Relaxed structures: VNi7

In VNi7, a fraction x of the V atoms was replaced by Mo. Every composition used one cell of 16 atoms with 2 of these sites, and the atoms and the lattice relaxed.

VNi7 (Amm2), relaxed in r2SCAN:
{"group": "Amm2", "cell": {"a": 4.006, "b": 4.948, "c": 8.577}, "sites": [["Ni", "2a", 0, 0, 0.5013], ["Ni", "2b", 0.5, 0, 0.1679], ["Ni", "2b", 0.5, 0, 0.6666], ["Ni", "4d", 0, 0.2482, 0.7495], ["Ni", "4e", 0.5, 0.2481, 0.416], ["V", "2a", 0, 0, 0]]}

VNi7 (Amm2), relaxed in PBEsol:
{"group": "Amm2", "cell": {"a": 3.996, "b": 4.938, "c": 8.556}, "sites": [["Ni", "2a", 0, 0, 0.5011], ["Ni", "2b", 0.5, 0, 0.1678], ["Ni", "2b", 0.5, 0, 0.6666], ["Ni", "4d", 0, 0.2483, 0.7495], ["Ni", "4e", 0.5, 0.2483, 0.4161], ["V", "2a", 0, 0, 0]]}

VNi7 (Amm2), relaxed in r2SCAN+rVV10:
{"group": "Amm2", "cell": {"a": 3.994, "b": 4.932, "c": 8.548}, "sites": [["Ni", "2a", 0, 0, 0.5012], ["Ni", "2b", 0.5, 0, 0.168], ["Ni", "2b", 0.5, 0, 0.6666], ["Ni", "4d", 0, 0.2482, 0.7495], ["Ni", "4e", 0.5, 0.248, 0.416], ["V", "2a", 0, 0, 0]]}

VNi7 (Amm2), relaxed in HSE06:
{"group": "Amm2", "cell": {"a": 3.994, "b": 4.946, "c": 8.587}, "sites": [["Ni", "2a", 0, 0, 0.5016], ["Ni", "2b", 0.5, 0, 0.1666], ["Ni", "2b", 0.5, 0, 0.6664], ["Ni", "4d", 0, 0.2479, 0.7495], ["Ni", "4e", 0.5, 0.25, 0.9165], ["V", "2a", 0, 0, 0.9999]]}

VNi7 (Amm2), relaxed in HSE03:
{"group": "Amm2", "cell": {"a": 4.001, "b": 4.949, "c": 8.592}, "sites": [["Ni", "2a", 0, 0, 0.5015], ["Ni", "2b", 0.5, 0, 0.1667], ["Ni", "2b", 0.5, 0, 0.6665], ["Ni", "4d", 0, 0.2481, 0.7495], ["Ni", "4e", 0.5, 0.2499, 0.4165], ["V", "2a", 0, 0, 0.9999]]}

VMoNi14 (Imm2), relaxed in PBEsol:
{"group": "Imm2", "cell": {"a": 4.966, "b": 8.044, "c": 8.599}, "sites": [["Mo", "2a", 0, 0, 0.0001], ["Ni", "2a", 0, 0, 0.4983], ["Ni", "2b", 0, 0.5, 0.4998], ["Ni", "4c", 0.2475, 0.5, 0.2491], ["Ni", "4c", 0.2492, 0, 0.2521], ["Ni", "4d", 0, 0.2502, 0.3333], ["Ni", "4d", 0, 0.2517, 0.8314], ["Ni", "8e", 0.2472, 0.2476, 0.5842], ["V", "2b", 0, 0.5, 0.9999]]}

VMoNi14 (Imm2), relaxed in r2SCAN+rVV10:
{"group": "Imm2", "cell": {"a": 4.962, "b": 8.04, "c": 8.593}, "sites": [["Mo", "2a", 0, 0, 0], ["Ni", "2a", 0, 0, 0.4981], ["Ni", "2b", 0, 0.5, 0.4999], ["Ni", "4c", 0.2473, 0.5, 0.2491], ["Ni", "4c", 0.2491, 0, 0.2522], ["Ni", "4d", 0, 0.2502, 0.3333], ["Ni", "4d", 0, 0.2518, 0.8311], ["Ni", "8e", 0.2469, 0.2476, 0.5843], ["V", "2b", 0, 0.5, 0.9999]]}

VMoNi14 (Imm2), relaxed in HSE06:
{"group": "Imm2", "cell": {"a": 4.974, "b": 8.042, "c": 8.625}, "sites": [["Mo", "2a", 0, 0, 0.9999], ["Ni", "2a", 0, 0, 0.4978], ["Ni", "2b", 0, 0.5, 0.4994], ["Ni", "4c", 0.2472, 0.5, 0.2494], ["Ni", "4c", 0.2485, 0, 0.2517], ["Ni", "4d", 0, 0.2502, 0.3336], ["Ni", "4d", 0, 0.2517, 0.8327], ["Ni", "8e", 0.2492, 0.2476, 0.5837], ["V", "2b", 0, 0.5, 0]]}

VMoNi14 (Imm2), relaxed in HSE03:
{"group": "Imm2", "cell": {"a": 4.977, "b": 8.056, "c": 8.63}, "sites": [["Mo", "2a", 0, 0, 0.9999], ["Ni", "2a", 0, 0, 0.4979], ["Ni", "2b", 0, 0.5, 0.4995], ["Ni", "4c", 0.2473, 0.5, 0.2493], ["Ni", "4c", 0.2487, 0, 0.2518], ["Ni", "4d", 0, 0.2502, 0.3336], ["Ni", "4d", 0, 0.2517, 0.8326], ["Ni", "8e", 0.2491, 0.2477, 0.5837], ["V", "2b", 0, 0.5, 0]]}

MoNi7 (Amm2), relaxed in r2SCAN:
{"group": "Amm2", "cell": {"a": 4.065, "b": 5.002, "c": 8.662}, "sites": [["Mo", "2a", 0, 0, 0], ["Ni", "2a", 0, 0, 0.501], ["Ni", "2b", 0.5, 0, 0.1694], ["Ni", "2b", 0.5, 0, 0.6667], ["Ni", "4d", 0, 0.2485, 0.7495], ["Ni", "4e", 0.5, 0.2459, 0.4153]]}

MoNi7 (Amm2), relaxed in PBEsol:
{"group": "Amm2", "cell": {"a": 4.053, "b": 4.989, "c": 8.64}, "sites": [["Mo", "2a", 0, 0, 0], ["Ni", "2a", 0, 0, 0.5009], ["Ni", "2b", 0.5, 0, 0.1692], ["Ni", "2b", 0.5, 0, 0.6667], ["Ni", "4d", 0, 0.2486, 0.7495], ["Ni", "4e", 0.5, 0.2461, 0.4154]]}

MoNi7 (Amm2), relaxed in r2SCAN+rVV10:
{"group": "Amm2", "cell": {"a": 4.052, "b": 4.986, "c": 8.633}, "sites": [["Mo", "2a", 0, 0, 0], ["Ni", "2a", 0, 0, 0.5009], ["Ni", "2b", 0.5, 0, 0.1695], ["Ni", "2b", 0.5, 0, 0.6667], ["Ni", "4d", 0, 0.2485, 0.7495], ["Ni", "4e", 0.5, 0.2457, 0.4152]]}

MoNi7 (Amm2), relaxed in HSE06:
{"group": "Amm2", "cell": {"a": 4.057, "b": 4.998, "c": 8.651}, "sites": [["Mo", "2a", 0, 0, 0.9999], ["Ni", "2a", 0, 0, 0.5012], ["Ni", "2b", 0.5, 0, 0.1679], ["Ni", "2b", 0.5, 0, 0.6668], ["Ni", "4d", 0, 0.2482, 0.7494], ["Ni", "4e", 0.5, 0.2481, 0.4161]]}
